Crystal record: YAl3B2N6 (P3m1)

YAl3B2N6 was built from GaAl3B2N6 (P3m1; itself made from AlN by substitution) by replacing Ga by Y.

Structure relaxed by PBE in the program VASP. Also run on that structure: the hybrid HSE06@PBE (GPAW). Relaxed separately: the machine-learned potential PET-MAD-S 1.6.

Computing times, on virtual CPUs of a shared server
Method | k-points | One run
PBE (VASP) | 9×9×2 | not given
r2SCAN (GPAW) | 9×9×2 | 13 min on 2 CPUs
HSE06@PBE (GPAW) | 5×5×1 | 1.7 min on 2 CPUs
PET-MAD-S 1.6 | n/a | under 1 s on 1 CPU
One run is the wall time to compute the 12-atom cell from scratch, at fixed geometry with those k-points, plus any analysis of its bands, orbitals and charges, which differs between methods.

A machine-learned potential finds that this structure, once disturbed, distorts and gains at least 226 meV per atom. The HSE06@PBE k-mesh misses a band edge, which was reached by a step of 0.17 eV along the PBE bands.

Property | Method and value
Band gap (eV) | PBE gives 2.27, HSE06@PBE gives 3.47
Formation energy (eV/atom) | PBE gives −0.846, PET-MAD-S 1.6 gives −1.026
Volume per atom (Å³) | PBE gives 10.19, PET-MAD-S 1.6 gives 10.06
Harmonic-mean electron mass (m_e) | PBE gives 1.569
Harmonic-mean hole mass (m_e) | PBE gives 0.78

In PBE the gap is indirect; the valence edge is mainly N p; the conduction edge is mainly Y d and N p.

At 0 K, PET-MAD-S 1.6 finds it unstable, with imaginary vibration at the zone centre (down to 48i cm⁻¹).

The crystal is trigonal (P3m1). Its primitive cell in POSCAR format:
YAl3B2N6
1.0
3.0581 0 0
-1.5291 2.6484 0
0 0 15.098
B N Al Y
2 6 3 1
Direct
0.3333 0.6667 0.3581
0.3333 0.6667 0.6602
0.6667 0.3333 0.3236
0.3333 0.6667 0.1524
0.6667 0.3333 0.6254
0.3333 0.6667 0.4584
0.6667 0.3333 0.9246
0.3333 0.6667 0.7605
0.6667 0.3333 0.1968
0.6667 0.3333 0.4988
0.6667 0.3333 0.8009
0.3333 0.6667 0.0001